Relaxed structures: In2Te3

In In2Te3, one In atom in 14 was replaced by Cd or Sn. All runs used one cell of 35 atoms, in which the atoms and the lattice relaxed.

Cd substituting for In in In2Te3 (R-3m), 1 in 14, relaxed in r2SCAN+D3(BJ):
{"group": "R3", "cell": {"a": 11.328, "c": 28.874}, "sites": [["Cd", "3a", 0, 0, 0.1154], ["In", "3a", 0, 0, 0.3133], ["In", "9b", 0.0479, 0.8097, 0.7817], ["In", "9b", 0.0485, 0.8088, 0.9807], ["In", "9b", 0.1391, 0.4277, 0.3141], ["In", "9b", 0.1433, 0.4276, 0.1152], ["Te", "3a", 0, 0, 0.4994], ["Te", "3a", 0, 0, 0.715], ["Te", "3a", 0, 0, 0.93], ["Te", "9b", 0.0453, 0.8088, 0.5961], ["Te", "9b", 0.0457, 0.8094, 0.3806], ["Te", "9b", 0.0471, 0.8089, 0.1654], ["Te", "9b", 0.1394, 0.425, 0.7139], ["Te", "9b", 0.1429, 0.4282, 0.4995], ["Te", "9b", 0.1432, 0.4289, 0.9282]]}

Cd substituting for In in In2Te3 (R-3m), 1 in 14, relaxed in rVV10:
{"group": "R3", "cell": {"a": 11.629, "c": 28.713}, "sites": [["Cd", "3a", 0, 0, 0.1706], ["In", "3a", 0, 0, 0.9733], ["In", "9b", 0.0451, 0.238, 0.6392], ["In", "9b", 0.0491, 0.2388, 0.8362], ["In", "9b", 0.1424, 0.7147, 0.1696], ["In", "9b", 0.1427, 0.7148, 0.9727], ["Te", "3a", 0, 0, 0.3592], ["Te", "3a", 0, 0, 0.5711], ["Te", "3a", 0, 0, 0.783], ["Te", "9b", 0.0475, 0.238, 0.0268], ["Te", "9b", 0.0478, 0.2389, 0.2381], ["Te", "9b", 0.0479, 0.2383, 0.45], ["Te", "9b", 0.1421, 0.7128, 0.3594], ["Te", "9b", 0.1437, 0.7142, 0.5716], ["Te", "9b", 0.144, 0.7138, 0.784]]}

Cd substituting for In in In2Te3 (R-3m), 1 in 14, relaxed in HSE06+D3(BJ):
{"group": "R3", "cell": {"a": 11.166, "c": 27.922}, "sites": [["Cd", "3a", 0, 0, 0.8846], ["In", "3a", 0, 0, 0.6875], ["In", "9b", 0.0451, 0.2386, 0.3536], ["In", "9b", 0.049, 0.2391, 0.5504], ["In", "9b", 0.1425, 0.7151, 0.6868], ["In", "9b", 0.1426, 0.7147, 0.884], ["Te", "3a", 0, 0, 0.0727], ["Te", "3a", 0, 0, 0.2852], ["Te", "3a", 0, 0, 0.4978], ["Te", "9b", 0.0476, 0.2377, 0.7409], ["Te", "9b", 0.0477, 0.2411, 0.9527], ["Te", "9b", 0.048, 0.2383, 0.1646], ["Te", "9b", 0.1421, 0.7126, 0.0732], ["Te", "9b", 0.143, 0.7139, 0.4986], ["Te", "9b", 0.1431, 0.7131, 0.2859]]}

Sn substituting for In in In2Te3 (R-3m), 1 in 14, relaxed in r2SCAN+D3(BJ):
{"group": "R3", "cell": {"a": 11.266, "c": 29.673}, "sites": [["In", "3a", 0, 0, 0.6845], ["In", "9b", 0.0444, 0.2373, 0.3522], ["In", "9b", 0.0487, 0.2367, 0.5528], ["In", "9b", 0.1421, 0.7155, 0.6851], ["In", "9b", 0.1451, 0.7154, 0.8864], ["Sn", "3a", 0, 0, 0.8885], ["Te", "3a", 0, 0, 0.0682], ["Te", "3a", 0, 0, 0.285], ["Te", "3a", 0, 0, 0.5014], ["Te", "9b", 0.0469, 0.2371, 0.7354], ["Te", "9b", 0.0501, 0.2403, 0.1691], ["Te", "9b", 0.0502, 0.2445, 0.9534], ["Te", "9b", 0.1399, 0.7102, 0.0688], ["Te", "9b", 0.1405, 0.7091, 0.285], ["Te", "9b", 0.1448, 0.7127, 0.5026]]}

Sn substituting for In in In2Te3 (R-3m), 1 in 14, relaxed in rVV10:
{"group": "R3", "cell": {"a": 11.603, "c": 29.098}, "sites": [["In", "3a", 0, 0, 0.5435], ["In", "9b", 0.0462, 0.2379, 0.2108], ["In", "9b", 0.048, 0.238, 0.4083], ["In", "9b", 0.1418, 0.7149, 0.544], ["In", "9b", 0.1442, 0.7152, 0.7415], ["Sn", "3a", 0, 0, 0.744], ["Te", "3a", 0, 0, 0.142], ["Te", "3a", 0, 0, 0.3553], ["Te", "3a", 0, 0, 0.9295], ["Te", "9b", 0.0471, 0.2374, 0.5967], ["Te", "9b", 0.0495, 0.2395, 0.0217], ["Te", "9b", 0.05, 0.2464, 0.8109], ["Te", "9b", 0.1409, 0.7106, 0.1423], ["Te", "9b", 0.1417, 0.7119, 0.9302], ["Te", "9b", 0.1446, 0.7138, 0.3555]]}

Sn substituting for In in In2Te3 (R-3m), 1 in 14, relaxed in HSE06+D3(BJ):
{"group": "R3", "cell": {"a": 11.12, "c": 28.468}, "sites": [["In", "3a", 0, 0, 0.5431], ["In", "9b", 0.045, 0.2376, 0.2105], ["In", "9b", 0.0481, 0.2369, 0.4087], ["In", "9b", 0.1424, 0.7151, 0.5436], ["In", "9b", 0.1447, 0.715, 0.7419], ["Sn", "3a", 0, 0, 0.7447], ["Te", "3a", 0, 0, 0.1419], ["Te", "3a", 0, 0, 0.3555], ["Te", "3a", 0, 0, 0.929], ["Te", "9b", 0.0472, 0.2373, 0.5957], ["Te", "9b", 0.0496, 0.24, 0.0227], ["Te", "9b", 0.0502, 0.2448, 0.8107], ["Te", "9b", 0.1401, 0.7104, 0.9292], ["Te", "9b", 0.1409, 0.7103, 0.1421], ["Te", "9b", 0.1452, 0.7131, 0.3567]]}
